ScZr2Ag3Al3 (Amm2)

ScZr2Ag3Al3 was modelled from ScZr2Cu3Al3 (Amm2) by replacing Cu by Ag.

Our DFT code relaxed the cell in r2SCAN, with our DFT code's soft PAW datasets, plane waves to 500 eV, Gaussian smearing of 0.1 eV. A copy was also relaxed with the hybrid HSE06 (our DFT code), PBEsol (VASP) and the hybrid HISS+SOC (our DFT code).

Computing times, on virtual CPUs of a shared AMD EPYC server
Method | k-points | One run
r2SCAN (our DFT code) | 8×6×6 | 96 s on 1 CPU
r2SCAN (VASP) | 8×6×6 | not given
PBEsol (VASP) | 8×6×6 | not given
MVS (VASP) | 8×6×6 | not given
r2SCAN+SOC (our DFT code) | 8×6×6 | 2 min on 2 CPUs
HSE06 (our DFT code) | 8×6×6 | 80 s on 8 CPUs
HISS+SOC (our DFT code) | 8×6×6 | 7.9 min on 16 CPUs
One run is the wall time to compute the 9-atom cell from scratch, at fixed geometry with those k-points, plus any analysis of its bands, orbitals and charges, which differs between methods.

HSE06 tends to make a metal's bands too wide and its moments too large, so a GGA is often nearer to measurement. HISS+SOC tends to make a metal's bands too wide and its moments too large, so a GGA is often nearer to measurement. HISS is a doubly range-separated hybrid on PBE, with exact exchange only at middle range. The density of states is a broadened average over interpolated bands, and can be 20% or more from the value at the Fermi level itself.

Property | Method and value
Formation energy (eV/atom) | r2SCAN gives −0.318, HSE06 gives −0.310, PBEsol gives −0.326
Volume per atom (Å³) | r2SCAN gives 18.71, HSE06 gives 18.77, PBEsol gives 18.32, HISS+SOC gives 18.72
Density of states at E_F (states/eV per atom) | r2SCAN gives 0.49, HSE06 gives 0.38, PBEsol gives 0.55, HISS+SOC gives 0.36

It has no band gap in r2SCAN. It has none in HSE06 or HISS+SOC either.

At 0 K, the machine-learned potential PET-MAD-S 1.6 finds no imaginary vibration in a supercell of 72 atoms.

The crystal is orthorhombic (Amm2). Its primitive cell in JSON:
{"lattice_angstrom": [[4.1722, 0.0, 0.0], [0.0, 5.876, 3.4341], [0.0, -5.876, 3.4341]], "species": ["Al", "Al", "Al", "Sc", "Ag", "Ag", "Ag", "Zr", "Zr"], "fractional": [[0.5, 0.3468, 0.3468], [0.5, 0.8298, 0.5778], [0.5, 0.5778, 0.8298], [0.0, 0.0091, 0.0091], [0.0, 0.5938, 0.5938], [0.5, 0.2463, 0.9207], [0.5, 0.9207, 0.2463], [0.0, 0.5876, 0.1641], [0.0, 0.1641, 0.5876]]}